Magnetic moments of NaAgNiO2 (Cmc21)

The starting structure is that of Na2NiO2 (Cmc21), with the Na on one of its sites replaced by Ag.

Method
VASP relaxed the atoms and the lattice in PBE+U, with PBE PAW potentials (O, Na_pv, Ni_pv, Ag), a 520 eV cutoff, Gaussian smearing of 0.05 eV, U = 6.2 eV on Ni d and 8×8×3 k-points along the computed cell's own vectors. r2SCAN was run once at that geometry, with no U, from the same starting spins. The spins are collinear and spin–orbit coupling is left out, so no moment has an orbital part. An atom's moment is the part within a sphere round it, so the atoms' moments needn't add up to the cell's.

Computing times, on virtual CPUs of a shared Intel Xeon server
Method | k-points | Work | Runs | Total CPU time
PBE+U (VASP) | 8×8×3 | 1 cell of 10 atoms, relaxed | 8 | 2.6 h
r2SCAN (VASP) | 8×8×3 | 1 cell of 10 atoms, fixed geometry | 1 | 28 min
A total includes any relaxation, mostly from another method's geometry, and further runs for band edges, spin states, other properties or references, whose cells and meshes can differ.

A machine-learned potential finds that the relaxed structure, once disturbed, distorts and gains about 26 meV per atom or more. The PBE+U formation energy is against the pure elements, each relaxed by the same method but with no U on Ni. It includes the fitted corrections of Wang et al. (2021) that the Materials Project uses: −0.687 eV for each O and −2.541 eV for each Ni. In a test on known compounds, such values lay typically 0.05 eV per atom from measured enthalpies, and over 0.18 in one case of ten. It doesn't show whether the crystal is stable against other compounds.

Structure
The crystal is orthorhombic, Cmc21 (No. 36), with a = 2.824 Å, b = 10.501 Å, c = 8.384 Å. These and the sites are of the conventional cell, and the computed one has 10 atoms.

Element | Site | Position | Spin moment in PBE+U (μB) | Spin moment in r2SCAN (μB)
O | 4a | 0, 0.2897, 0.4171 | 0.00 | 0.00
O | 4a | 0, 0.5088, 0.0875 | 0.00 | 0.00
Na | 4a | 0, 0.1550, 0.6710 | 0.00 | 0.00
Ni | 4a | 0, 0.1112, 0.0048 | 0.00 | 0.00
Ag | 4a | 0, 0.5966, 0.3343 | 0.00 | 0.00

Results
Net spin moment of the 10-atom cell: PBE+U gives 0.00 μB, r2SCAN gives 0.00 μB
Formation energy: PBE+U gives −0.887 eV/atom
Volume: PBE+U gives 12.43 Å³ per atom

In PBE+U the state given has no atom with a moment of 0.1 μB or more, and a gap at the computed k-points. Its spins started with sizes of 3 μB on Ni. The crystal was first relaxed from a start with parallel spins, and two other patterns of signs were then tried at that geometry. Both ended with much the same moments as the first. An order that wasn't tried may lie lower. The relaxation kept the symmetry of the atoms and their starting spins. Any distortions of under 0.02 Å were then averaged out.